Crystal record: CoCuInSb (P2/m)

CoCuInSb was derived from CoAuInSb (Pmn21; itself made from NiGe by substitution) by rearranging the In and Sb atoms into a pattern of space group Pm, then replacing Au by Cu.

VASP relaxed the cell in r2SCAN, with PBE PAW potentials (Co, Cu, In_d, Sb), a 500 eV cutoff, Gaussian smearing of 0.1 eV. That geometry also served for the hybrid HSE06 (VASP). A copy was also relaxed with PBEsol (VASP) and the machine-learned potential SevenNet-0.

Computing times, on virtual CPUs of a shared Intel Xeon server
Method | k-points | One run
r2SCAN (VASP) | 7×9×5 | not given
r2SCAN (GPAW) | 7×9×5 | 4.2 min on 8 CPUs
PBEsol (VASP) | 7×9×5 | not given
mBEEF (VASP) | 7×9×5 | not given
HSE06 (VASP) | 6×8×4 | not given
SevenNet-0 | n/a | under 1 s on 1 CPU
PBEsol+DMFT (w2dynamics) | 10×8×6 | not given
One run is the wall time to compute the 8-atom cell from scratch, at fixed geometry with those k-points, plus any analysis of its bands, orbitals and charges, which differs between methods. HSE06 (VASP) takes its exact exchange from every second k-point along each axis. DMFT's k-points and times are for primitive cells, which can have fewer atoms, and one run covers its bands and all the iterations of its loop.

The properties listed below are for a state with no moment on Co. HSE06 tends to make a metal's bands too wide and its moments too large, so a GGA is often nearer to measurement. The density of states is a broadened average over interpolated bands, and can be 20% or more from the value at the Fermi level itself.

The crystal is monoclinic (P2/m). Its primitive cell in POSCAR format:
CoCuInSb
1.0
0 5.0339 -0.0848
-3.9665 0 0
0 -0.1192 7.0448
Co In Sb Cu
2 2 2 2
Direct
0.25 0.5 0.25
0.75 0 0.75
0.4887 0 0.0807
0.0113 0 0.4193
0.5157 0.5 0.5766
0.9843 0.5 0.9234
0.25 0 0.75
0.75 0.5 0.25

Property | Method and value
Formation energy (eV/atom) | r2SCAN gives 0.049, PBEsol gives −0.016, SevenNet-0 gives 0.019
Volume per atom (Å³) | r2SCAN gives 17.58, PBEsol gives 17.23, SevenNet-0 gives 18.11
Bulk modulus (GPa) | SevenNet-0 gives 93
Density of states at E_F (states/eV per atom) | r2SCAN gives 0.48, HSE06 gives 0.28, PBEsol gives 0.52

It has no band gap in r2SCAN, and the states at the Fermi level are mainly Co d. It has none in HSE06 either. Dynamical mean-field theory (PBEsol+DMFT in w2dynamics; U = 7.3 eV and J = 0.88 eV on Co d; a static U of 2 eV on Sb p) describes the paramagnet at 600 K. Such results depend on U and J, and some true Mott insulators stay metals. The paramagnet is a Fermi liquid. It has a mass enhancement of 1.3 and no large unscreened d moment.

At 0 K, SevenNet-0 finds no imaginary vibration in a supercell of 32 atoms. In r2SCAN it is unstable against its elements.